Crystal record: Sm2Mn13Ni4C2 (C2/m)

The starting structure is that of Sm2Mn17C2 (C2/m), with the Mn on one of its sites replaced by Ni.

Method
VASP relaxed the atoms and the lattice in PBE, with PBE PAW potentials (C, Mn_pv, Ni_pv, Sm_3), a 520 eV cutoff, Gaussian smearing of 0.1 eV and 4×4×4 k-points along the computed cell's own vectors. The spins are collinear and spin–orbit coupling is left out, so no moment has an orbital part. An atom's moment is the part within a sphere round it, so the atoms' moments needn't add up to the cell's. In a test, such moments on V to Ni lay typically 0.2 to 0.4 μB from measured ordered moments. In a test, a search of spin orders like the one below ended with antiparallel spins for three in four known antiferromagnets, and with parallel ones for seven in eight ferromagnets.

Computing times, on virtual CPUs of a shared Intel Xeon server
Method | k-points | Work | Runs | Total CPU time
PBE (VASP) | 4×4×4 | 1 cell of 21 atoms, relaxed | 8 | 37 h
A total includes any relaxation, mostly from another method's geometry, and further runs for band edges, spin states, other properties or references, whose cells and meshes can differ.

The 4f electrons of Sm are frozen in the core, as in Sm³⁺, so no computed moment includes theirs. By Hund's rules the free ion has 0.71 μB, from spin and orbit together, and a crystal's field can lower that. The PBE formation energy is against the pure elements, each relaxed by the same method, and has no fitted corrections. In a test on known compounds, such values lay typically 0.05 eV per atom from measured enthalpies, and over 0.18 in one case of ten. It doesn't show whether the crystal is stable against other compounds.

Results
Property | Method and value
Net spin moment of the 21-atom cell, without the 4f electrons of Sm | PBE gives 5.68 μB
Formation energy | PBE gives −0.064 eV/atom
Volume | PBE gives 12.69 Å³ per atom

In PBE the state given has antiparallel spins that don't cancel, and no gap or one of under 0.1 eV. Its spins started with sizes of 4 μB on Mn and 1.5 μB on Ni. The crystal was first relaxed from a start with parallel spins, and one other pattern of signs was then tried at that geometry. The first state is the one given. The other had antiparallel spins that don't cancel, with a net moment of 6.76 μB for this cell, and lay 68 meV per atom of Mn above it. An order that wasn't tried may lie lower. The relaxation kept the symmetry of the atoms and their starting spins. Any distortions of under 0.02 Å were then averaged out.

Structure
The crystal is monoclinic (C2/m). Its 21-atom cell in POSCAR format:
Sm2Mn13Ni4C2
1.0
4.8197 -4.2876 0.0211
4.8197 4.2876 0.0211
-0.9248 0 6.4423
C Mn Ni Sm
2 13 4 2
Direct
0 0.5 0.5
0.5 0 0.5
0.8998 0.8998 0.1037
0.1002 0.1002 0.8963
0.7331 0.2669 0
0.9944 0.7126 0.7186
0.2874 0.0056 0.2814
0.0056 0.2874 0.2814
0.7126 0.9944 0.7186
0.2669 0.7331 0
0.3511 0.3511 0.1255
0.6489 0.6489 0.8745
0 0 0.5
0.5 0 0
0 0.5 0
0.3436 0.8529 0.6608
0.8529 0.3436 0.6608
0.6564 0.1471 0.3392
0.1471 0.6564 0.3392
0.6484 0.6484 0.3441
0.3516 0.3516 0.6559

Spin moments in μB, without the 4f electrons of Sm, in the same order of atoms:
PBE: −0.09 −0.09 2.73 2.73 −1.93 0.99 0.99 0.99 0.99 −1.93 2.88 2.88 −2.76 −1.52 −1.52 0.06 0.06 0.06 0.06 −0.01 −0.01